Relaxed structures: Ba2SrS3

The outermost plane of Ba on both faces of a (100) film of Ba2SrS3 was replaced by Ca, Pb or Ra. The film has 30 atoms in its cell. They relaxed, at the in-plane lattice that an earlier step gave it.

A (100) film of Ba2SrS3, about 11 Å thick ({110} on the underlying cubic axes), relaxed in PBEsol:
30
Lattice="13.1974 0 0 0 6.2299 0 0 0 21.7678" pbc="T T F"
S 6.599 0 6.541
S 2.109 0 6.633
S 11.088 0 6.633
Ba 2.205 3.115 6.567
Ba 10.992 3.115 6.567
Sr 6.599 3.115 6.766
Sr 0 0 8.635
Ba 4.384 0 8.63
Ba 8.813 0 8.63
S 0 3.115 8.6
S 4.467 3.115 8.659
S 8.73 3.115 8.659
S 2.08 0 10.884
S 6.599 0 10.884
S 11.117 0 10.884
Ba 2.168 3.115 10.884
Sr 6.599 3.115 10.884
Ba 11.03 3.115 10.884
Sr 0 0 13.132
Ba 4.384 0 13.137
Ba 8.813 0 13.137
S 4.467 3.115 13.109
S 8.73 3.115 13.109
S 0 3.115 13.168
Sr 6.599 3.115 15.002
S 2.109 0 15.135
S 11.088 0 15.135
S 6.599 0 15.227
Ba 2.205 3.115 15.201
Ba 10.992 3.115 15.201

A (100) film of Ba2SrS3, about 11 Å thick ({110} on the underlying cubic axes), relaxed in r2SCAN:
30
Lattice="13.1974 0 0 0 6.2299 0 0 0 21.7678" pbc="T T F"
S 6.599 0 6.423
S 2.107 0 6.528
S 11.091 0 6.528
Ba 2.207 3.115 6.457
Ba 10.99 3.115 6.457
Sr 6.599 3.115 6.673
S 0 3.115 8.547
Sr 0 0 8.582
Ba 4.384 0 8.581
Ba 8.814 0 8.581
S 4.474 3.115 8.612
S 8.723 3.115 8.612
S 2.076 0 10.884
S 6.599 0 10.884
S 11.122 0 10.884
Ba 2.168 3.115 10.884
Sr 6.599 3.115 10.884
Ba 11.029 3.115 10.884
Sr 0 0 13.186
Ba 4.384 0 13.187
Ba 8.814 0 13.187
S 0 3.115 13.221
S 4.474 3.115 13.156
S 8.723 3.115 13.156
Sr 6.599 3.115 15.095
S 2.107 0 15.24
S 11.091 0 15.24
S 6.599 0 15.345
Ba 2.207 3.115 15.311
Ba 10.99 3.115 15.311

A (100) film of Ba2SrS3, about 11 Å thick ({110} on the underlying cubic axes), with Ca for the outermost Ba, relaxed in PBEsol:
30
Lattice="13.1974 0 0 0 6.2299 0 0 0 21.6867" pbc="T T F"
S 6.599 0 6.521
S 2.114 0 6.643
S 11.083 0 6.643
Sr 6.599 3.115 6.657
Ca 2.168 3.115 6.896
Ca 11.029 3.115 6.896
S 0 3.115 8.515
Sr 0 0 8.579
Ba 4.383 0 8.566
Ba 8.815 0 8.566
S 4.398 3.115 8.565
S 8.799 3.115 8.565
S 2.073 0 10.843
S 6.599 0 10.843
S 11.125 0 10.843
Ba 2.168 3.115 10.843
Sr 6.599 3.115 10.843
Ba 11.029 3.115 10.843
Sr 0 0 13.108
Ba 4.383 0 13.121
Ba 8.815 0 13.121
S 4.398 3.115 13.122
S 8.799 3.115 13.122
S 0 3.115 13.172
Ca 2.168 3.115 14.791
Ca 11.029 3.115 14.791
S 2.114 0 15.044
S 11.083 0 15.044
Sr 6.599 3.115 15.029
S 6.599 0 15.166

A (100) film of Ba2SrS3, about 11 Å thick ({110} on the underlying cubic axes), with Ca for the outermost Ba, relaxed in r2SCAN:
30
Lattice="13.1974 0 0 0 6.2299 0 0 0 21.6867" pbc="T T F"
S 6.599 0 6.403
S 2.116 0 6.547
S 11.081 0 6.547
Sr 6.599 3.115 6.547
Ca 2.167 3.115 6.806
Ca 11.03 3.115 6.806
Sr 0 0 8.523
Ba 4.388 0 8.512
Ba 8.81 0 8.512
S 0 3.115 8.465
S 4.403 3.115 8.513
S 8.795 3.115 8.513
S 2.068 0 10.843
S 6.599 0 10.843
S 11.13 0 10.843
Ba 2.173 3.115 10.843
Sr 6.599 3.115 10.843
Ba 11.025 3.115 10.843
Sr 0 0 13.163
Ba 4.388 0 13.175
Ba 8.81 0 13.175
S 0 3.115 13.222
S 4.403 3.115 13.174
S 8.795 3.115 13.174
Ca 2.167 3.115 14.88
Ca 11.03 3.115 14.88
S 2.116 0 15.14
S 11.081 0 15.14
Sr 6.599 3.115 15.139
S 6.599 0 15.284

A (100) film of Ba2SrS3, about 11 Å thick ({110} on the underlying cubic axes), with Pb for the outermost Ba, relaxed in PBEsol:
30
Lattice="13.1974 0 0 0 6.2299 0 0 0 21.6867" pbc="T T F"
S 6.599 0 6.53
Sr 6.599 3.115 6.614
S 2.095 0 6.66
S 11.102 0 6.66
Pb 2.157 3.115 6.804
Pb 11.04 3.115 6.804
Sr 0 0 8.597
Ba 4.371 0 8.551
Ba 8.827 0 8.551
S 0 3.115 8.578
S 4.4 3.115 8.586
S 8.797 3.115 8.586
S 2.078 0 10.843
S 6.599 0 10.843
S 11.119 0 10.843
Ba 2.196 3.115 10.843
Sr 6.599 3.115 10.843
Ba 11.002 3.115 10.843
Sr 0 0 13.09
Ba 4.371 0 13.136
Ba 8.827 0 13.136
S 0 3.115 13.108
S 4.4 3.115 13.1
S 8.797 3.115 13.1
Pb 2.157 3.115 14.883
Pb 11.04 3.115 14.883
S 2.095 0 15.027
S 11.102 0 15.027
Sr 6.599 3.115 15.073
S 6.599 0 15.157

A (100) film of Ba2SrS3, about 11 Å thick ({110} on the underlying cubic axes), with Pb for the outermost Ba, relaxed in r2SCAN:
30
Lattice="13.1974 0 0 0 6.2299 0 0 0 21.6867" pbc="T T F"
S 6.599 0 6.412
Sr 6.599 3.115 6.498
S 2.092 0 6.576
S 11.106 0 6.576
Pb 2.154 3.115 6.704
Pb 11.044 3.115 6.704
Sr 0 0 8.545
Ba 4.375 0 8.495
Ba 8.822 0 8.495
S 0 3.115 8.505
S 4.398 3.115 8.53
S 8.799 3.115 8.53
S 2.073 0 10.843
S 6.599 0 10.843
S 11.124 0 10.843
Ba 2.198 3.115 10.843
Sr 6.599 3.115 10.843
Ba 11 3.115 10.843
Sr 0 0 13.142
Ba 4.375 0 13.192
Ba 8.822 0 13.192
S 0 3.115 13.182
S 4.398 3.115 13.157
S 8.799 3.115 13.157
Pb 2.154 3.115 14.982
Pb 11.044 3.115 14.982
S 2.092 0 15.111
S 11.106 0 15.111
Sr 6.599 3.115 15.189
S 6.599 0 15.275

A (100) film of Ba2SrS3, about 11 Å thick ({110} on the underlying cubic axes), with Ra for the outermost Ba, relaxed in PBEsol:
30
Lattice="13.1974 0 0 0 6.2299 0 0 0 21.6867" pbc="T T F"
Ra 2.221 3.115 6.414
Ra 10.977 3.115 6.414
S 6.599 0 6.488
S 2.102 0 6.6
S 11.096 0 6.6
Sr 6.599 3.115 6.74
Sr 0 0 8.607
Ba 4.384 0 8.596
Ba 8.814 0 8.596
S 0 3.115 8.562
S 4.48 3.115 8.628
S 8.717 3.115 8.628
S 2.086 0 10.843
S 6.599 0 10.843
S 11.111 0 10.843
Ba 2.163 3.115 10.843
Sr 6.599 3.115 10.843
Ba 11.035 3.115 10.843
Sr 0 0 13.08
Ba 4.384 0 13.091
Ba 8.814 0 13.091
S 0 3.115 13.125
S 4.48 3.115 13.059
S 8.717 3.115 13.059
Sr 6.599 3.115 14.947
S 2.102 0 15.086
S 11.096 0 15.086
S 6.599 0 15.198
Ra 2.221 3.115 15.273
Ra 10.977 3.115 15.273

A (100) film of Ba2SrS3, about 11 Å thick ({110} on the underlying cubic axes), with Ra for the outermost Ba, relaxed in r2SCAN:
30
Lattice="13.1974 0 0 0 6.2299 0 0 0 21.6867" pbc="T T F"
Ra 2.225 3.115 6.298
Ra 10.972 3.115 6.298
S 6.599 0 6.372
S 2.098 0 6.495
S 11.099 0 6.495
Sr 6.599 3.115 6.651
Ba 4.381 0 8.547
Ba 8.816 0 8.547
S 0 3.115 8.505
Sr 0 0 8.552
S 4.485 3.115 8.582
S 8.712 3.115 8.582
S 2.081 0 10.843
S 6.599 0 10.843
S 11.116 0 10.843
Ba 2.16 3.115 10.843
Sr 6.599 3.115 10.843
Ba 11.037 3.115 10.843
Sr 0 0 13.134
Ba 4.381 0 13.14
Ba 8.816 0 13.14
S 4.485 3.115 13.105
S 8.712 3.115 13.105
S 0 3.115 13.182
Sr 6.599 3.115 15.036
S 2.098 0 15.192
S 11.099 0 15.192
S 6.599 0 15.315
Ra 2.225 3.115 15.389
Ra 10.972 3.115 15.389
